Sr3CaPd2Ni2As8 (Cm)

Sr3CaPd2Ni2As8 was modelled from Sr2PdNiAs4 (Amm2) by replacing 25% of the Sr by Ca in an ordered pattern.

Method
r2SCAN: meta-GGA DFT (VASP), gave the structure
PBEsol: plane-wave DFT (VASP), relaxed for itself
MACE-MPA-0: machine-learned potential, relaxed for itself

Computing times, on virtual CPUs of a shared Intel Xeon server
Method | k-points | One run
r2SCAN (VASP) | 5×5×4 | 5.3 min on 16 CPUs
PBEsol (VASP) | 5×5×4 | 3.1 min on 6 CPUs
MACE-MPA-0 | n/a | under 1 s on 1 CPU
One run is the wall time to compute the 16-atom cell from scratch, at fixed geometry with those k-points, plus any analysis of its bands, orbitals and charges, which differs between methods.

The properties listed below are for a state with no moment on Ni. The density of states is a broadened average over interpolated bands, and can be 20% or more from the value at the Fermi level itself.

Properties
Formation energy (eV/atom): r2SCAN gives −0.828, PBEsol gives −0.773, MACE-MPA-0 gives −0.747
Volume per atom (Å³): r2SCAN gives 20.81, PBEsol gives 20.27, MACE-MPA-0 gives 21.04
Bulk modulus (GPa): MACE-MPA-0 gives 68
Density of states within 0.4 eV of E_F (states/eV per atom): r2SCAN gives 0.37, PBEsol gives 0.37

It has no band gap in r2SCAN, and the states at the Fermi level are mainly Ni d and As p.

Stability
At 0 K, MACE-MPA-0 finds no imaginary vibration in a supercell of 64 atoms. Its r2SCAN energy of mixing from Sr2PdNiAs4 and Ca2PdNiAs4 in the Amm2 structure is +6 meV/atom.

Structure
data_Sr3CaPd2Ni2As8
_symmetry_space_group_name_H-M 'Cm'
_symmetry_Int_Tables_number 8
_cell_length_a 8.855
_cell_length_b 9.048
_cell_length_c 8.599
_cell_angle_alpha 90
_cell_angle_beta 104.88
_cell_angle_gamma 90
loop_
_atom_site_label
_atom_site_fract_x
_atom_site_fract_y
_atom_site_fract_z
Ni1 0.1036 0 0.4165
Ni2 0.6048 0 0.4172
As1 0.8247 0 0.292
As2 0.3219 0 0.2928
As3 0.1727 0 0.7025
As4 0.6792 0 0.7021
As5 0.2135 0.2498 0.8558
As6 0.075 0.2493 0.3004
Ca1 0.0014 0 0.0053
Sr1 0.5 0 0.9998
Sr2 0.3944 0.2493 0.5777
Pd1 0.2884 0.2498 0.1536